Relaxed structures: Mg7ZnO8

In Mg7ZnO8, every Zn atom was replaced by Cu or Cd. Each began in the structure of Mg7ZnO8, and the atoms and the lattice relaxed within its symmetry.

Mg7CuO8 (P2/m), spin-polarized, unstable to distortion according to a learned potential, relaxed in PBE (VASP):
{"group": "P2/m", "cell": {"a": 5.178, "b": 3.026, "c": 10.015, "beta": 101.13}, "sites": [["Cu", "1h", 0.5, 0.5, 0.5], ["Mg", "1b", 0, 0.5, 0], ["Mg", "1c", 0, 0, 0.5], ["Mg", "1d", 0.5, 0, 0], ["Mg", "2m", 0.2615, 0, 0.2516], ["Mg", "2n", 0.245, 0.5, 0.7524], ["O", "2m", 0.1189, 0, 0.8746], ["O", "2m", 0.3589, 0, 0.6331], ["O", "2n", 0.1377, 0.5, 0.3773], ["O", "2n", 0.3775, 0.5, 0.1239]]}

Mg7CdO8 (P2/m), relaxed in PBE (VASP):
{"group": "P2/m", "cell": {"a": 5.304, "b": 3.052, "c": 10.177, "beta": 100.04}, "sites": [["Cd", "1h", 0.5, 0.5, 0.5], ["Mg", "1b", 0, 0.5, 0], ["Mg", "1c", 0, 0, 0.5], ["Mg", "1d", 0.5, 0, 0], ["Mg", "2m", 0.2474, 0, 0.2444], ["Mg", "2n", 0.2504, 0.5, 0.7576], ["O", "2m", 0.1244, 0, 0.8792], ["O", "2m", 0.3647, 0, 0.6425], ["O", "2n", 0.1074, 0.5, 0.3678], ["O", "2n", 0.3728, 0.5, 0.1224]]}

Mg7CdO8 (P2/m), held on the lattice of Mg7ZnO8, relaxed in PBE (VASP):
{"group": "P2/m", "cell": {"a": 5.214, "b": 3.013, "c": 9.986, "beta": 100.03}, "sites": [["Cd", "1h", 0.5, 0.5, 0.5], ["Mg", "1b", 0, 0.5, 0], ["Mg", "1c", 0, 0, 0.5], ["Mg", "1d", 0.5, 0, 0], ["Mg", "2m", 0.247, 0, 0.2446], ["Mg", "2n", 0.251, 0.5, 0.7585], ["O", "2m", 0.1247, 0, 0.8795], ["O", "2m", 0.3643, 0, 0.643], ["O", "2n", 0.1063, 0.5, 0.3674], ["O", "2n", 0.3726, 0.5, 0.1224]]}
